Relaxed structures: Ti

Hydrostatic pressure was applied to Ti. The atoms and the lattice relaxed at each pressure.

Ti (P6/mmm), relaxed in PBE (VASP):
{"group": "P6/mmm", "cell": {"a": 4.573, "c": 2.827}, "sites": [["Ti", "1a", 0, 0, 0], ["Ti", "2d", "1/3", "2/3", 0.5]]}

Ti (P6/mmm), relaxed in vdW-DF (SIESTA):
{"group": "P6/mmm", "cell": {"a": 4.622, "c": 2.853}, "sites": [["Ti", "1a", 0, 0, 0], ["Ti", "2d", "1/3", "2/3", 0.5]]}

Ti (P6/mmm), at 3 GPa, relaxed in PBE (VASP):
{"group": "P6/mmm", "cell": {"a": 4.532, "c": 2.804}, "sites": [["Ti", "1a", 0, 0, 0], ["Ti", "2d", "1/3", "2/3", 0.5]]}

Ti (P6/mmm), at 3 GPa, relaxed in vdW-DF (SIESTA):
{"group": "P6/mmm", "cell": {"a": 4.584, "c": 2.83}, "sites": [["Ti", "1a", 0, 0, 0], ["Ti", "2d", "1/3", "2/3", 0.5]]}

Ti (P6/mmm), at 6 GPa, relaxed in PBE (VASP):
{"group": "P6/mmm", "cell": {"a": 4.495, "c": 2.785}, "sites": [["Ti", "1a", 0, 0, 0], ["Ti", "2d", "1/3", "2/3", 0.5]]}

Ti (P6/mmm), at 6 GPa, relaxed in vdW-DF (SIESTA):
{"group": "P6/mmm", "cell": {"a": 4.546, "c": 2.808}, "sites": [["Ti", "1a", 0, 0, 0], ["Ti", "2d", "1/3", "2/3", 0.5]]}

Ti (P6/mmm), at 12 GPa, relaxed in PBE (VASP):
{"group": "P6/mmm", "cell": {"a": 4.429, "c": 2.749}, "sites": [["Ti", "1a", 0, 0, 0], ["Ti", "2d", "1/3", "2/3", 0.5]]}

Ti (P6/mmm), at 12 GPa, relaxed in vdW-DF (SIESTA):
{"group": "P6/mmm", "cell": {"a": 4.48, "c": 2.772}, "sites": [["Ti", "1a", 0, 0, 0], ["Ti", "2d", "1/3", "2/3", 0.5]]}
